Crystal record: In8P4As3Sb (P3m1)

The starting structure is that of InP (P6_3mc), with 3/8 of the P replaced by As and 1/8 of the P replaced by Sb in one ordered arrangement.

r2SCAN: meta-GGA DFT (VASP), gave the structure
PBEsol: plane-wave DFT (VASP), relaxed for itself
MACE-MPA-0: machine-learned potential, relaxed for itself

Computing times, on virtual CPUs of a shared Intel Xeon server
Method | k-points | One run
r2SCAN (VASP) | 6×6×1 | not given
r2SCAN (GPAW) | 6×6×1 | 12 min on 8 CPUs
PBEsol (VASP) | 6×6×1 | not given
SCAN (GPAW) | 6×6×1 | 14 min on 8 CPUs
TASK (GPAW) | 6×6×1 | 7.5 min on 8 CPUs
MACE-MPA-0 | n/a | under 1 s on 1 CPU
One run is the wall time to compute the 16-atom cell from scratch, at fixed geometry with those k-points, plus any analysis of its bands, orbitals and charges, which differs between methods.

The formation energy's elemental references include orthorhombic P.

Method | Formation energy (eV/atom) | Volume per atom (Å³) | Bulk modulus (GPa)
r2SCAN | −0.329 | 27.90 | n/a
PBEsol | −0.152 | 27.53 | n/a
MACE-MPA-0 | −0.207 | 28.83 | 56

It has no band gap in r2SCAN.

At 0 K, MACE-MPA-0 finds no imaginary vibration in a supercell of 64 atoms.

Trigonal, P3m1 (No. 156), with a = 4.275 Å, c = 28.195 Å
P 1b (1/3, 2/3, 0.0962), 1b (1/3, 2/3, 0.3424), 1c (2/3, 1/3, 0.7147), 1c (2/3, 1/3, 0.9763)
As 1c (2/3, 1/3, 0.2189), 1c (2/3, 1/3, 0.4650), 1b (1/3, 2/3, 0.5912)
In 1c (2/3, 1/3, 0.1249), 1b (1/3, 2/3, 0.0052), 1c (2/3, 1/3, 0.3709), 1b (1/3, 2/3, 0.2513), 1c (2/3, 1/3, 0.6234), 1b (1/3, 2/3, 0.4971), 1c (2/3, 1/3, 0.8860), 1b (1/3, 2/3, 0.7430)
Sb 1b (1/3, 2/3, 0.8436)